Relaxed structures: In2SbBi

In In2SbBi, a fraction x of the In atoms was replaced by Al. Every composition used one cell of 8 atoms with 4 of these sites, and the atoms and the lattice relaxed.

AlIn3Sb2Bi2 (Fmm2), relaxed in r2SCAN:
{"group": "Fmm2", "cell": {"a": 9.243, "b": 9.284, "c": 13.136}, "sites": [["Al", "4a", 0, 0, 0.6206], ["Bi", "8c", 0, 0.2387, 0.7456], ["In", "4a", 0, 0, 0.1233], ["In", "8b", 0.25, 0.25, 0.3786], ["Sb", "8d", 0.2402, 0, 0.5039]]}

AlIn3Sb2Bi2 (Fmm2), relaxed in PBEsol:
{"group": "Fmm2", "cell": {"a": 9.194, "b": 9.238, "c": 13.074}, "sites": [["Al", "4a", 0, 0, 0.6204], ["Bi", "8c", 0, 0.2389, 0.7456], ["In", "4a", 0, 0, 0.1233], ["In", "8b", 0.25, 0.25, 0.3787], ["Sb", "8d", 0.2407, 0, 0.5038]]}

AlInSbBi (Pmm2), relaxed in PBEsol:
{"group": "Pmm2", "cell": {"a": 4.526, "b": 4.559, "c": 6.45}, "sites": [["Al", "1b", 0, 0.5, 0.2562], ["Bi", "1a", 0, 0, 0.0171], ["In", "1c", 0.5, 0, 0.7423], ["Sb", "1d", 0.5, 0.5, 0.4843]]}

Al3InSb2Bi2 (Fmm2), relaxed in r2SCAN:
{"group": "Fmm2", "cell": {"a": 8.981, "b": 9.001, "c": 12.721}, "sites": [["Al", "4a", 0, 0, 0.8795], ["Al", "8b", 0.25, 0.25, 0.1218], ["Bi", "8d", 0.2385, 0, 0.7457], ["In", "4a", 0, 0, 0.3772], ["Sb", "8c", 0, 0.2402, 0.0042]]}

Al3InSb2Bi2 (Fmm2), relaxed in PBEsol:
{"group": "Fmm2", "cell": {"a": 8.947, "b": 8.97, "c": 12.675}, "sites": [["Al", "4a", 0, 0, 0.8799], ["Al", "8b", 0.25, 0.25, 0.1217], ["Bi", "8d", 0.2385, 0, 0.7458], ["In", "4a", 0, 0, 0.3771], ["Sb", "8c", 0, 0.2407, 0.0041]]}
